Crystal record: MgAgS2O6 (C2/m)

MgAgS2O6 was modelled from MgAgSe2O6 (C2/m) by replacing Se by S.

Method
r2SCAN: meta-GGA DFT (our DFT code), gave the structure
HSE06: hybrid DFT (our DFT code), relaxed for itself
SevenNet-l3i5: machine-learned potential, relaxed for itself
rMS-RPBEl: meta-GGA DFT (VASP), relaxed for itself

Computing times, on virtual CPUs of a shared AMD EPYC server
Method | k-points | One run
r2SCAN (our DFT code) | 7×7×5 | 64 s on 1 CPU
rMS-RPBEl (VASP) | 7×7×5 | not given
r2SCAN+D3(BJ) (our DFT code) | 7×7×5 | 27 s on 1 CPU
HSE06 (our DFT code) | 7×7×5 | 52 s on 4 CPUs
SevenNet-l3i5 | n/a | under 1 s on 1 CPU
One run is the wall time to compute the 10-atom cell from scratch, at fixed geometry with those k-points, plus any analysis of its bands, orbitals and charges, which differs between methods.

The cell's proportions changed by 49% as it relaxed. The formation energy's elemental references include the S8 molecule. HSE06 tends to make a metal's bands too wide and its moments too large, so a GGA is often nearer to measurement. rMS-RPBEl is a regularised meta-GGA “made simple”, meant for molecules on metals. The density of states is a broadened average over interpolated bands, and can be 20% or more from the value at the Fermi level itself.

Structure
The crystal is monoclinic (C2/m). Its primitive cell in POSCAR format:
MgAgS2O6
1.0
3.7545 -2.6464 0.7206
3.7545 2.6464 0.7206
0.6935 0 6.8284
O Mg S Ag
6 1 2 1
Direct
0.2456 0.2456 0.5518
0.7544 0.7544 0.4482
0.8181 0.3546 0.2579
0.1819 0.6454 0.7421
0.6454 0.1819 0.7421
0.3546 0.8181 0.2579
0 0 0.5
0.2991 0.2991 0.7426
0.7009 0.7009 0.2574
0 0 0

Properties
Method | Formation energy (eV/atom) | Volume per atom (Å³) | Density of states within 0.4 eV of E_F (states/eV per atom)
r2SCAN | −1.445 | 13.30 | 0.25
HSE06 | −1.318 | 13.58 | 0.24
SevenNet-l3i5 | −1.384 | 14.87 | n/a
rMS-RPBEl | −1.190 | 14.26 | 0.26

It has no band gap in r2SCAN, and the states at the Fermi level are mainly O p and Ag d. It has none in HSE06 either.

Stability
At 0 K, r2SCAN finds no imaginary vibration at the zone centre, though PBEsol in our DFT code finds almost no stiffness against one strain.